MnRu3 (P4/mmm)

MnRu3 was derived from MnFe3 (Cmmm; itself made from Fe by substitution) by relaxing it anew from a structure of space group P4/mmm, then replacing Fe by Ru.

PBEsol: plane-wave DFT (VASP), gave the structure
PET-OMat-S: machine-learned potential, relaxed for itself

Computing times, on virtual CPUs of a shared server
Method | k-points | One run
PBEsol (VASP) | 13×13×6 | not given
rSCAN (Quantum ESPRESSO) | 13×13×6 | 16 min on 2 CPUs
PET-OMat-S | n/a | under 1 s on 1 CPU
One run is the wall time to compute the 4-atom cell from scratch, at fixed geometry with those k-points, plus any analysis of its bands, orbitals and charges, which differs between methods.

The cell's proportions changed by 36% as it relaxed. The density of states is a broadened average over interpolated bands, and can be 20% or more from the value at the Fermi level itself. The properties listed below are for a state without spin. A further run found that under PBEsol a magnetic state lies lower, so the missing moment comes from the set-up and isn't that functional's prediction. The formation energy's elemental references include antiferromagnetic fcc Mn. The Fermi velocity is from interpolated bands, which at times puts it 10 to 20% too low.

The crystal is tetragonal (P4/mmm). Its primitive cell in POSCAR format:
MnRu3
1.0
2.6355 0 0
0 2.6355 0
0 0 7.2979
Mn Ru
1 3
Direct
0.5 0.5 0.5
0 0 0.737
0 0 0.263
0.5 0.5 0

Formation energy (eV/atom): PBEsol gives 0.105, PET-OMat-S gives 0.097
Volume per atom (Å³): PBEsol gives 12.67, PET-OMat-S gives 13.24
Bulk modulus (GPa): PET-OMat-S gives 122
Density of states at E_F (states/eV per atom): PBEsol gives 1.29
Mean Fermi velocity (10⁵ m/s): PBEsol gives 4.3

It has no band gap in PBEsol, and the states at the Fermi level are mainly Ru d and Mn d.

At 0 K, PET-OMat-S finds no imaginary vibration in a supercell of 64 atoms. In PBEsol it is unstable against its elements, as long as it has no moment.